Relaxed structures: MnGa4

Biaxial strain was applied to MnGa4 in the (001) plane. Positive strain is tensile. The atoms and the rest of the lattice relaxed, so that the only stress is the imposed one.

MnGa4 (Im-3m), -1.2% biaxial strain in the (001) plane, spin-polarized, relaxed in PBEsol (GPAW):
{"group": "I4/mmm", "cell": {"a": 5.469, "c": 5.584}, "sites": [["Ga", "8f", 0.25, 0.25, 0.25], ["Mn", "2a", 0, 0, 0]]}

MnGa4 (Im-3m), -1.2% biaxial strain in the (001) plane, spin-polarized, relaxed in r2SCAN (GPAW):
{"group": "I4/mmm", "cell": {"a": 5.505, "c": 5.615}, "sites": [["Ga", "8f", 0.25, 0.25, 0.25], ["Mn", "2a", 0, 0, 0]]}

MnGa4 (Im-3m), +1.2% biaxial strain in the (001) plane, spin-polarized, relaxed in PBEsol (GPAW):
{"group": "I4/mmm", "cell": {"a": 5.602, "c": 5.492}, "sites": [["Ga", "8f", 0.25, 0.25, 0.25], ["Mn", "2a", 0, 0, 0]]}

MnGa4 (Im-3m), +1.2% biaxial strain in the (001) plane, spin-polarized, relaxed in r2SCAN (GPAW):
{"group": "I4/mmm", "cell": {"a": 5.638, "c": 5.533}, "sites": [["Ga", "8f", 0.25, 0.25, 0.25], ["Mn", "2a", 0, 0, 0]]}

MnGa4 (Im-3m), +2.4% biaxial strain in the (001) plane, spin-polarized, relaxed in PBEsol (GPAW):
{"group": "I4/mmm", "cell": {"a": 5.668, "c": 5.456}, "sites": [["Ga", "8f", 0.25, 0.25, 0.25], ["Mn", "2a", 0, 0, 0]]}

MnGa4 (Im-3m), +2.4% biaxial strain in the (001) plane, spin-polarized, relaxed in r2SCAN (GPAW):
{"group": "I4/mmm", "cell": {"a": 5.705, "c": 5.499}, "sites": [["Ga", "8f", 0.25, 0.25, 0.25], ["Mn", "2a", 0, 0, 0]]}

MnGa4 (Im-3m), +2.4% biaxial strain in the (001) plane, other dimensions held, spin-polarized, relaxed in PBEsol (GPAW):
{"group": "I4/mmm", "cell": {"a": 5.668, "c": 5.535}, "sites": [["Ga", "8f", 0.25, 0.25, 0.25], ["Mn", "2a", 0, 0, 0]]}

MnGa4 (Im-3m), +2.4% biaxial strain in the (001) plane, other dimensions held, spin-polarized, relaxed in r2SCAN (GPAW):
{"group": "I4/mmm", "cell": {"a": 5.705, "c": 5.572}, "sites": [["Ga", "8f", 0.25, 0.25, 0.25], ["Mn", "2a", 0, 0, 0]]}
